Sr4Ca4Mg3Ag (P1)

This crystal was modelled from SrCaAg (C2/m) by replacing 75% of the Ag by Mg in an ordered pattern.

Method
The geometry is from r2SCAN (VASP, 450 eV cutoff). Values from PBEsol (VASP) and the machine-learned potential PET-OMat-S follow a separate relaxation.

Computing times, on virtual CPUs of a shared Intel Xeon server
Method | k-points | One run
r2SCAN (VASP) | 6×5×5 | 3.9 min on 16 CPUs
PBEsol (VASP) | 6×5×5 | 3 min on 8 CPUs
PET-OMat-S | n/a | under 1 s on 1 CPU
One run is the wall time to compute the 12-atom cell from scratch, at fixed geometry with those k-points, plus any analysis of its bands, orbitals and charges, which differs between methods.

The density of states is a broadened average over interpolated bands, and can be 20% or more from the value at the Fermi level itself.

Structure
The crystal is triclinic (P1). Its primitive cell in fractional coordinates:
a, b, c = 6.98, 8.046, 9.704 Å; α, β, γ = 107.43°, 69.65°, 86.37°
Ca 0.2717 0.09 0.6758
Ca 0.2901 0.0851 0.2271
Ca 0.7445 0.9297 0.3062
Ca 0.7092 0.9267 0.7956
Sr 0.1793 0.6635 0.8602
Sr 0.1789 0.6407 0.377
Sr 0.8207 0.3236 0.1289
Sr 0.8006 0.3479 0.6332
Mg 0.5935 0.6661 0.0277
Mg 0.5899 0.6561 0.5075
Mg 0.3902 0.3349 0.9837
Ag 0.4314 0.3358 0.4771

Properties
Method | Formation energy (eV/atom) | Volume per atom (Å³) | Bulk modulus (GPa) | Density of states within 0.4 eV of E_F (states/eV per atom)
r2SCAN | −0.045 | 39.91 | n/a | 0.97
PBEsol | −0.043 | 37.96 | n/a | 1.08
PET-OMat-S | −0.063 | 39.45 | 18 | n/a

It has no band gap in r2SCAN.

Stability
At 0 K, PET-OMat-S finds no imaginary vibration in a supercell of 48 atoms.